Relaxed structures: V6AlGa

Biaxial strain was applied to V6AlGa in the (001) plane. Positive strain is tensile. The atoms and the rest of the lattice relaxed, so that the only stress is the imposed one.

V6AlGa (P-4m2), spin-polarized, relaxed in PBEsol (VASP):
{"group": "P-4m2", "cell": {"a": 4.771, "c": 9.349}, "sites": [["Al", "2g", 0, 0.5, 0.6248], ["Ga", "2g", 0, 0.5, 0.1252], ["V", "1b", 0.5, 0.5, 0], ["V", "1c", 0.5, 0.5, 0.5], ["V", "2f", 0.5, 0.5, 0.2483], ["V", "4j", 0, 0.2402, 0.3747], ["V", "4j", 0, 0.2446, 0.875]]}

V6AlGa (P-4m2), -0.5% biaxial strain in the (001) plane, spin-polarized, relaxed in PBEsol (VASP):
{"group": "P-4m2", "cell": {"a": 4.746, "c": 9.425}, "sites": [["Al", "2g", 0, 0.5, 0.6248], ["Ga", "2g", 0, 0.5, 0.1251], ["V", "1b", 0.5, 0.5, 0], ["V", "1c", 0.5, 0.5, 0.5], ["V", "2f", 0.5, 0.5, 0.2479], ["V", "4j", 0, 0.2441, 0.3748], ["V", "4j", 0, 0.2486, 0.875]]}

V6AlGa (P-4m2), -1% biaxial strain in the (001) plane, spin-polarized, relaxed in PBEsol (VASP):
{"group": "P-4m2", "cell": {"a": 4.723, "c": 9.549}, "sites": [["Al", "2g", 0, 0.5, 0.6252], ["Ga", "2g", 0, 0.5, 0.1245], ["V", "1b", 0.5, 0.5, 0], ["V", "1c", 0.5, 0.5, 0.5], ["V", "2f", 0.5, 0.5, 0.2472], ["V", "4j", 0, 0.2531, 0.8756], ["V", "4j", 0, 0.2555, 0.3738]]}

V6AlGa (P-4m2), -1.5% biaxial strain in the (001) plane, spin-polarized, relaxed in PBEsol (VASP):
{"group": "P-4m2", "cell": {"a": 4.699, "c": 9.64}, "sites": [["Al", "2g", 0, 0.5, 0.6253], ["Ga", "2g", 0, 0.5, 0.1243], ["V", "1b", 0.5, 0.5, 0], ["V", "1c", 0.5, 0.5, 0.5], ["V", "2f", 0.5, 0.5, 0.2479], ["V", "4j", 0, 0.2576, 0.8758], ["V", "4j", 0, 0.2613, 0.3736]]}

V6AlGa (P-4m2), -1.5% biaxial strain in the (001) plane, other dimensions held, spin-polarized, relaxed in PBEsol (VASP):
{"group": "P-4m2", "cell": {"a": 4.699, "c": 9.351}, "sites": [["Al", "2g", 0, 0.5, 0.6248], ["Ga", "2g", 0, 0.5, 0.1251], ["V", "1b", 0.5, 0.5, 0], ["V", "1c", 0.5, 0.5, 0.5], ["V", "2f", 0.5, 0.5, 0.2481], ["V", "4j", 0, 0.2449, 0.3747], ["V", "4j", 0, 0.2492, 0.875]]}
